Relaxed structures: GaTe

Biaxial strain was applied to a sheet of GaTe in its plane. Positive strain is tensile. Only the atoms relaxed in the strained cells.

A sheet of GaTe, relaxed in WC (GPAW):
4
Lattice="4.0548 0 0 -2.0274 3.5115 0 0 0 17.9945" pbc="T T F"
Te 0 2.341 6.504
Ga 0 0 7.778
Ga 0 0 10.213
Te 0 2.341 11.488

A sheet of GaTe, relaxed in PBE+D4 (CP2K):
4
Lattice="4.0693 0 0 -2.0346 3.5241 0 0 0 17.9945" pbc="T T F"
Te 0 2.349 6.475
Ga 0 0 7.772
Ga 0 0 10.219
Te 0 2.349 11.516

A sheet of GaTe, +1.5% biaxial strain in its plane, relaxed in PBEsol (VASP):
4
Lattice="4.1136 0 0 -2.0568 3.5625 0 0 0 17.9945" pbc="T T F"
Te 0 2.375 6.538
Ga 0 0 7.781
Ga 0 0 10.211
Te 0 2.375 11.454

A sheet of GaTe, +1.5% biaxial strain in its plane, relaxed in r2SCAN (GPAW):
4
Lattice="4.141 0 0 -2.0705 3.5862 0 0 0 17.9945" pbc="T T F"
Te 0 2.391 6.548
Ga 0 0 7.777
Ga 0 0 10.215
Te 0 2.391 11.443

A sheet of GaTe, +1.5% biaxial strain in its plane, relaxed in PBE+D4 (CP2K):
4
Lattice="4.1304 0 0 -2.0652 3.577 0 0 0 17.9945" pbc="T T F"
Te 0 2.385 6.502
Ga 0 0 7.771
Ga 0 0 10.22
Te 0 2.385 11.489

A sheet of GaTe, +3% biaxial strain in its plane, relaxed in PBEsol (VASP):
4
Lattice="4.1744 0 0 -2.0872 3.6151 0 0 0 17.9945" pbc="T T F"
Te 0 2.41 6.564
Ga 0 0 7.779
Ga 0 0 10.213
Te 0 2.41 11.427

A sheet of GaTe, +3% biaxial strain in its plane, relaxed in r2SCAN (GPAW):
4
Lattice="4.2022 0 0 -2.1011 3.6392 0 0 0 17.9945" pbc="T T F"
Te 0 2.426 6.574
Ga 0 0 7.775
Ga 0 0 10.216
Te 0 2.426 11.417

A sheet of GaTe, +3% biaxial strain in its plane, relaxed in PBE+D4 (CP2K):
4
Lattice="4.1914 0 0 -2.0957 3.6299 0 0 0 17.9945" pbc="T T F"
Te 0 2.42 6.529
Ga 0 0 7.77
Ga 0 0 10.222
Te 0 2.42 11.462

A sheet of GaTe, +6% biaxial strain in its plane, relaxed in PBEsol (VASP):
4
Lattice="4.296 0 0 -2.148 3.7204 0 0 0 17.9945" pbc="T T F"
Te 0 2.48 6.621
Ga 0 0 7.775
Ga 0 0 10.217
Te 0 2.48 11.37

A sheet of GaTe, +6% biaxial strain in its plane, relaxed in WC (GPAW):
4
Lattice="4.2982 0 0 -2.1491 3.7223 0 0 0 17.9945" pbc="T T F"
Te 0 2.482 6.618
Ga 0 0 7.772
Ga 0 0 10.22
Te 0 2.482 11.373

A sheet of GaTe, +6% biaxial strain in its plane, relaxed in r2SCAN (GPAW):
4
Lattice="4.3246 0 0 -2.1623 3.7452 0 0 0 17.9945" pbc="T T F"
Te 0 2.497 6.628
Ga 0 0 7.771
Ga 0 0 10.22
Te 0 2.497 11.364

A sheet of GaTe, +6% biaxial strain in its plane, relaxed in PBE+D4 (CP2K):
4
Lattice="4.3135 0 0 -2.1568 3.7356 0 0 0 17.9945" pbc="T T F"
Te 0 2.49 6.585
Ga 0 0 7.766
Ga 0 0 10.225
Te 0 2.49 11.406
